Computed properties of HfTa2Nb2N5 (I4/mmm)

This crystal was derived from HfTa2Nb2N5 (I4mm; itself made from NbN by substitution) by rearranging the Nb and Hf atoms into a pattern of space group I4mm.

The geometry is from PBEsol (VASP, 520 eV cutoff) under symmetry constraints. Values from the machine-learned potential PET-OMAD-S and r2SCAN (our DFT code) follow a separate relaxation.

Computing times, on virtual CPUs of a shared Intel Xeon (Granite Rapids) server
Method | k-points | One run
PBEsol (VASP) | 10×10×10 | not given
r2SCAN (our DFT code) | 10×10×10 | 2.4 min on 1 CPU
PET-OMAD-S | n/a | under 1 s on 1 CPU
One run is the wall time to compute the 10-atom cell from scratch, at fixed geometry with those k-points, plus any analysis of its bands, orbitals and charges, which differs between methods.

A machine-learned potential finds that this structure, once disturbed, distorts and gains at least 5 meV per atom. The density of states is a broadened average over interpolated bands, and can be 20% or more from the value at the Fermi level itself.

data_HfTa2Nb2N5
_symmetry_space_group_name_H-M 'I4/mmm'
_symmetry_Int_Tables_number 139
_cell_length_a 3.098
_cell_length_b 3.098
_cell_length_c 22.313
_cell_angle_alpha 90
_cell_angle_beta 90
_cell_angle_gamma 90
loop_
_atom_site_label
_atom_site_fract_x
_atom_site_fract_y
_atom_site_fract_z
N1 0 0 0.2052
N2 0 0 0.4036
N3 0 0 0
Nb1 0 0 0.3052
Hf1 0 0 0.5
Ta1 0 0 0.1066

Property | Method and value
Formation energy (eV/atom) | PBEsol gives −1.326, PET-OMAD-S gives −1.318, r2SCAN gives −1.248
Volume per atom (Å³) | PBEsol gives 10.71, PET-OMAD-S gives 10.69, r2SCAN gives 10.94
Bulk modulus (GPa) | PET-OMAD-S gives 295
Density of states at E_F (states/eV per atom) | PBEsol gives 0.36, r2SCAN gives 0.31

It has no band gap in PBEsol, and the states at the Fermi level are mainly Nb d and Ta d.

At 0 K, PET-OMAD-S finds it unstable, with imaginary vibration in a supercell of 40 atoms (down to 131i cm⁻¹).